Relaxed structures: Sc2Hf3N4

In Sc2Hf3N4, one Hf atom in 12 (3-fold site) was replaced by W, Pb or Bi. All runs used one cell of 36 atoms, in which the atoms and the lattice relaxed.

W substituting for Hf (3-fold site) in Sc2Hf3N4 (P-3m1), 1 in 12, relaxed in r2SCAN:
{"group": "P3m1", "cell": {"a": 6.368, "c": 12.906}, "sites": [["Hf", "1b", "1/3", "2/3", 0], ["Hf", "1c", "2/3", "1/3", 0.3986], ["Hf", "3d", 0.1655, 0.3311, 0.4054], ["Hf", "3d", 0.3332, 0.1666, 0.0003], ["Hf", "3d", 0.5006, 0.0013, 0.5981], ["N", "1a", 0, 0, 0.9022], ["N", "1b", "1/3", "2/3", 0.3033], ["N", "1b", "1/3", "2/3", 0.6983], ["N", "1c", "2/3", "1/3", 0.0974], ["N", "3d", 0.167, 0.3339, 0.0969], ["N", "3d", 0.3305, 0.1652, 0.6973], ["N", "3d", 0.3322, 0.1661, 0.3031], ["N", "3d", 0.5004, 0.0008, 0.9024], ["Sc", "1a", 0, 0, 0.2046], ["Sc", "1c", "2/3", "1/3", 0.7943], ["Sc", "3d", 0.0021, 0.5011, 0.2042], ["Sc", "3d", 0.1652, 0.3304, 0.7942], ["W", "1a", 0, 0, 0.5956]]}

W substituting for Hf (3-fold site) in Sc2Hf3N4 (P-3m1), 1 in 12, relaxed in PBEsol:
{"group": "P3m1", "cell": {"a": 6.334, "c": 12.799}, "sites": [["Hf", "1b", "1/3", "2/3", 0.9999], ["Hf", "1c", "2/3", "1/3", 0.3969], ["Hf", "3d", 0.1651, 0.3303, 0.4042], ["Hf", "3d", 0.3331, 0.1666, 0.0004], ["Hf", "3d", 0.5004, 0.0009, 0.599], ["N", "1a", 0, 0, 0.9014], ["N", "1b", "1/3", "2/3", 0.3044], ["N", "1b", "1/3", "2/3", 0.6974], ["N", "1c", "2/3", "1/3", 0.098], ["N", "3d", 0.167, 0.334, 0.0976], ["N", "3d", 0.3293, 0.1647, 0.6959], ["N", "3d", 0.3322, 0.1661, 0.3042], ["N", "3d", 0.5004, 0.0007, 0.9017], ["Sc", "1a", 0, 0, 0.204], ["Sc", "1c", "2/3", "1/3", 0.7946], ["Sc", "3d", 0.0025, 0.5012, 0.2035], ["Sc", "3d", 0.1652, 0.3305, 0.795], ["W", "1a", 0, 0, 0.599]]}

W substituting for Hf (3-fold site) in Sc2Hf3N4 (P-3m1), 1 in 12, relaxed in HSE06:
{"group": "P3m1", "cell": {"a": 6.359, "c": 12.897}, "sites": [["Hf", "1b", "1/3", "2/3", 0.0001], ["Hf", "1c", "2/3", "1/3", 0.3987], ["Hf", "3d", 0.1657, 0.3313, 0.4056], ["Hf", "3d", 0.3331, 0.1666, 0.0004], ["Hf", "3d", 0.5007, 0.0014, 0.598], ["N", "1a", 0, 0, 0.9019], ["N", "1b", "1/3", "2/3", 0.3023], ["N", "1b", "1/3", "2/3", 0.6997], ["N", "1c", "2/3", "1/3", 0.0977], ["N", "3d", 0.167, 0.3339, 0.0973], ["N", "3d", 0.3304, 0.1652, 0.6984], ["N", "3d", 0.3323, 0.1662, 0.3021], ["N", "3d", 0.5005, 0.001, 0.902], ["Sc", "1a", 0, 0, 0.2044], ["Sc", "1c", "2/3", "1/3", 0.7942], ["Sc", "3d", 0.0022, 0.5011, 0.204], ["Sc", "3d", 0.1651, 0.3302, 0.7941], ["W", "1a", 0, 0, 0.5957]]}

Pb substituting for Hf (3-fold site) in Sc2Hf3N4 (P-3m1), 1 in 12, relaxed in r2SCAN:
{"group": "P3m1", "cell": {"a": 6.401, "c": 13.107}, "sites": [["Hf", "1b", "1/3", "2/3", 0.0007], ["Hf", "1c", "2/3", "1/3", 0.3992], ["Hf", "3d", 0.1704, 0.3409, 0.3959], ["Hf", "3d", 0.3324, 0.1662, 0.0009], ["Hf", "3d", 0.5029, 0.0059, 0.6048], ["N", "1a", 0, 0, 0.9047], ["N", "1b", "1/3", "2/3", 0.2971], ["N", "1b", "1/3", "2/3", 0.6994], ["N", "1c", "2/3", "1/3", 0.0965], ["N", "3d", 0.0021, 0.501, 0.9065], ["N", "3d", 0.1665, 0.333, 0.0964], ["N", "3d", 0.3341, 0.167, 0.2992], ["N", "3d", 0.3529, 0.1765, 0.7081], ["Pb", "1a", 0, 0, 0.5625], ["Sc", "1a", 0, 0, 0.2036], ["Sc", "1c", "2/3", "1/3", 0.8023], ["Sc", "3d", 0.1648, 0.3297, 0.7974], ["Sc", "3d", 0.5008, 0.0015, 0.2023]]}

Pb substituting for Hf (3-fold site) in Sc2Hf3N4 (P-3m1), 1 in 12, relaxed in PBEsol:
{"group": "P3m1", "cell": {"a": 6.367, "c": 12.986}, "sites": [["Hf", "1b", "1/3", "2/3", 0.001], ["Hf", "1c", "2/3", "1/3", 0.3974], ["Hf", "3d", 0.1707, 0.3414, 0.3945], ["Hf", "3d", 0.3324, 0.1662, 0.0009], ["Hf", "3d", 0.5025, 0.005, 0.6063], ["N", "1a", 0, 0, 0.9039], ["N", "1b", "1/3", "2/3", 0.2983], ["N", "1b", "1/3", "2/3", 0.6982], ["N", "1c", "2/3", "1/3", 0.0973], ["N", "3d", 0.0019, 0.501, 0.9052], ["N", "3d", 0.1665, 0.3331, 0.0973], ["N", "3d", 0.3335, 0.1667, 0.3008], ["N", "3d", 0.352, 0.176, 0.7064], ["Pb", "1a", 0, 0, 0.5636], ["Sc", "1a", 0, 0, 0.2028], ["Sc", "1c", "2/3", "1/3", 0.8034], ["Sc", "3d", 0.1651, 0.3302, 0.7985], ["Sc", "3d", 0.5008, 0.0015, 0.2015]]}

Pb substituting for Hf (3-fold site) in Sc2Hf3N4 (P-3m1), 1 in 12, relaxed in HSE06:
{"group": "P3m1", "cell": {"a": 6.389, "c": 13.119}, "sites": [["Hf", "1b", "1/3", "2/3", 0.0005], ["Hf", "1c", "2/3", "1/3", 0.3997], ["Hf", "3d", 0.1699, 0.3399, 0.3965], ["Hf", "3d", 0.3324, 0.1662, 0.0008], ["Hf", "3d", 0.5033, 0.0065, 0.6042], ["N", "1a", 0, 0, 0.9045], ["N", "1b", "1/3", "2/3", 0.2954], ["N", "1b", "1/3", "2/3", 0.7012], ["N", "1c", "2/3", "1/3", 0.0965], ["N", "3d", 0.0021, 0.5011, 0.9067], ["N", "3d", 0.1665, 0.333, 0.0964], ["N", "3d", 0.3342, 0.1671, 0.2974], ["N", "3d", 0.3525, 0.1763, 0.7095], ["Pb", "1a", 0, 0, 0.5629], ["Sc", "1a", 0, 0, 0.2038], ["Sc", "1c", "2/3", "1/3", 0.8022], ["Sc", "3d", 0.1648, 0.3297, 0.797], ["Sc", "3d", 0.5006, 0.0013, 0.2026]]}

Bi substituting for Hf (3-fold site) in Sc2Hf3N4 (P-3m1), 1 in 12, relaxed in r2SCAN:
{"group": "P3m1", "cell": {"a": 6.402, "c": 13.196}, "sites": [["Bi", "1a", 0, 0, 0.5559], ["Hf", "1b", "1/3", "2/3", 0.0009], ["Hf", "1c", "2/3", "1/3", 0.3997], ["Hf", "3d", 0.1705, 0.3409, 0.3922], ["Hf", "3d", 0.3322, 0.1661, 0.0011], ["Hf", "3d", 0.5045, 0.0091, 0.6081], ["N", "1a", 0, 0, 0.9051], ["N", "1b", "1/3", "2/3", 0.2949], ["N", "1b", "1/3", "2/3", 0.6995], ["N", "1c", "2/3", "1/3", 0.0966], ["N", "3d", 0.0024, 0.5012, 0.9076], ["N", "3d", 0.1666, 0.3333, 0.096], ["N", "3d", 0.3326, 0.1663, 0.2981], ["N", "3d", 0.3563, 0.1782, 0.7105], ["Sc", "1a", 0, 0, 0.202], ["Sc", "1c", "2/3", "1/3", 0.805], ["Sc", "3d", 0.1645, 0.329, 0.7988], ["Sc", "3d", 0.5012, 0.0024, 0.2011]]}

Bi substituting for Hf (3-fold site) in Sc2Hf3N4 (P-3m1), 1 in 12, relaxed in PBEsol:
{"group": "P3m1", "cell": {"a": 6.362, "c": 13.099}, "sites": [["Bi", "1a", 0, 0, 0.5573], ["Hf", "1b", "1/3", "2/3", 0.0011], ["Hf", "1c", "2/3", "1/3", 0.3978], ["Hf", "3d", 0.1703, 0.3407, 0.3916], ["Hf", "3d", 0.3322, 0.1661, 0.0011], ["Hf", "3d", 0.504, 0.0081, 0.6092], ["N", "1a", 0, 0, 0.9045], ["N", "1b", "1/3", "2/3", 0.2952], ["N", "1b", "1/3", "2/3", 0.6993], ["N", "1c", "2/3", "1/3", 0.097], ["N", "3d", 0.0021, 0.5011, 0.9065], ["N", "3d", 0.1666, 0.3333, 0.0967], ["N", "3d", 0.3329, 0.1665, 0.2989], ["N", "3d", 0.3551, 0.1776, 0.7094], ["Sc", "1a", 0, 0, 0.2013], ["Sc", "1c", "2/3", "1/3", 0.8058], ["Sc", "3d", 0.1648, 0.3296, 0.7998], ["Sc", "3d", 0.501, 0.0019, 0.2005]]}

Bi substituting for Hf (3-fold site) in Sc2Hf3N4 (P-3m1), 1 in 12, relaxed in HSE06:
{"group": "P3m1", "cell": {"a": 6.394, "c": 13.182}, "sites": [["Bi", "1a", 0, 0, 0.5561], ["Hf", "1b", "1/3", "2/3", 0.0008], ["Hf", "1c", "2/3", "1/3", 0.3998], ["Hf", "3d", 0.1703, 0.3406, 0.3925], ["Hf", "3d", 0.3321, 0.1661, 0.0009], ["Hf", "3d", 0.5046, 0.0093, 0.6082], ["N", "1a", 0, 0, 0.9048], ["N", "1b", "1/3", "2/3", 0.294], ["N", "1b", "1/3", "2/3", 0.7006], ["N", "1c", "2/3", "1/3", 0.0969], ["N", "3d", 0.0025, 0.5012, 0.9075], ["N", "3d", 0.1667, 0.3333, 0.0961], ["N", "3d", 0.3327, 0.1663, 0.297], ["N", "3d", 0.3559, 0.178, 0.7112], ["Sc", "1a", 0, 0, 0.2022], ["Sc", "1c", "2/3", "1/3", 0.8049], ["Sc", "3d", 0.1644, 0.3289, 0.7986], ["Sc", "3d", 0.5012, 0.0024, 0.2012]]}
